Relaxed structures: Nb4V2Mo3

Biaxial strain was applied to Nb4V2Mo3 in the (0001) plane. Positive strain is tensile. Indices refer to the conventional cell of the ordered crystal (P-3m1). The atoms and the rest of the lattice relaxed, so that the only stress is the imposed one.

Nb4V2Mo3 (P-3m1), -2% biaxial strain in the (0001) plane, relaxed in r2SCAN (VASP):
{"group": "P-3m1", "cell": {"a": 4.437, "c": 8.443}, "sites": [["Mo", "1a", 0, 0, 0], ["Mo", "2d", "1/3", "2/3", 0.4476], ["Nb", "2c", 0, 0, 0.3298], ["Nb", "2d", "1/3", "2/3", 0.1108], ["V", "2d", "1/3", "2/3", 0.7713]]}

Nb4V2Mo3 (P-3m1), -2% biaxial strain in the (0001) plane, relaxed in PBEsol (VASP):
{"group": "P-3m1", "cell": {"a": 4.39, "c": 8.382}, "sites": [["Mo", "1a", 0, 0, 0], ["Mo", "2d", "1/3", "2/3", 0.4472], ["Nb", "2c", 0, 0, 0.33], ["Nb", "2d", "1/3", "2/3", 0.111], ["V", "2d", "1/3", "2/3", 0.7719]]}

Nb4V2Mo3 (P-3m1), -1% biaxial strain in the (0001) plane, relaxed in r2SCAN (VASP):
{"group": "P-3m1", "cell": {"a": 4.482, "c": 8.29}, "sites": [["Mo", "1a", 0, 0, 0], ["Mo", "2d", "1/3", "2/3", 0.448], ["Nb", "2c", 0, 0, 0.3294], ["Nb", "2d", "1/3", "2/3", 0.1103], ["V", "2d", "1/3", "2/3", 0.7706]]}

Nb4V2Mo3 (P-3m1), -1% biaxial strain in the (0001) plane, relaxed in PBEsol (VASP):
{"group": "P-3m1", "cell": {"a": 4.435, "c": 8.251}, "sites": [["Mo", "1a", 0, 0, 0], ["Mo", "2d", "1/3", "2/3", 0.4476], ["Nb", "2c", 0, 0, 0.3299], ["Nb", "2d", "1/3", "2/3", 0.1107], ["V", "2d", "1/3", "2/3", 0.7715]]}

Nb4V2Mo3 (P-3m1), +1% biaxial strain in the (0001) plane, relaxed in r2SCAN (VASP):
{"group": "P-3m1", "cell": {"a": 4.573, "c": 8.08}, "sites": [["Mo", "1a", 0, 0, 0], ["Mo", "2d", "1/3", "2/3", 0.4482], ["Nb", "2c", 0, 0, 0.3292], ["Nb", "2d", "1/3", "2/3", 0.1096], ["V", "2d", "1/3", "2/3", 0.7696]]}

Nb4V2Mo3 (P-3m1), +1% biaxial strain in the (0001) plane, relaxed in PBEsol (VASP):
{"group": "P-3m1", "cell": {"a": 4.524, "c": 8.043}, "sites": [["Mo", "1a", 0, 0, 0], ["Mo", "2d", "1/3", "2/3", 0.4478], ["Nb", "2c", 0, 0, 0.3298], ["Nb", "2d", "1/3", "2/3", 0.11], ["V", "2d", "1/3", "2/3", 0.7708]]}

Nb4V2Mo3 (P-3m1), +2% biaxial strain in the (0001) plane, relaxed in r2SCAN (VASP):
{"group": "P-3m1", "cell": {"a": 4.618, "c": 8.004}, "sites": [["Mo", "1a", 0, 0, 0], ["Mo", "2d", "1/3", "2/3", 0.4482], ["Nb", "2c", 0, 0, 0.3294], ["Nb", "2d", "1/3", "2/3", 0.1093], ["V", "2d", "1/3", "2/3", 0.7694]]}

Nb4V2Mo3 (P-3m1), +2% biaxial strain in the (0001) plane, relaxed in PBEsol (VASP):
{"group": "P-3m1", "cell": {"a": 4.569, "c": 7.967}, "sites": [["Mo", "1a", 0, 0, 0], ["Mo", "2d", "1/3", "2/3", 0.448], ["Nb", "2c", 0, 0, 0.3299], ["Nb", "2d", "1/3", "2/3", 0.1096], ["V", "2d", "1/3", "2/3", 0.7707]]}

Nb4V2Mo3 (P-3m1), +2% biaxial strain in the (0001) plane, other dimensions held, relaxed in r2SCAN (VASP):
{"group": "P-3m1", "cell": {"a": 4.618, "c": 8.172}, "sites": [["Mo", "1a", 0, 0, 0], ["Mo", "2d", "1/3", "2/3", 0.4486], ["Nb", "2c", 0, 0, 0.329], ["Nb", "2d", "1/3", "2/3", 0.1097], ["V", "2d", "1/3", "2/3", 0.7688]]}

Nb4V2Mo3 (P-3m1), +2% biaxial strain in the (0001) plane, other dimensions held, relaxed in PBEsol (VASP):
{"group": "P-3m1", "cell": {"a": 4.569, "c": 8.136}, "sites": [["Mo", "1a", 0, 0, 0], ["Mo", "2d", "1/3", "2/3", 0.4481], ["Nb", "2c", 0, 0, 0.3297], ["Nb", "2d", "1/3", "2/3", 0.1101], ["V", "2d", "1/3", "2/3", 0.7701]]}
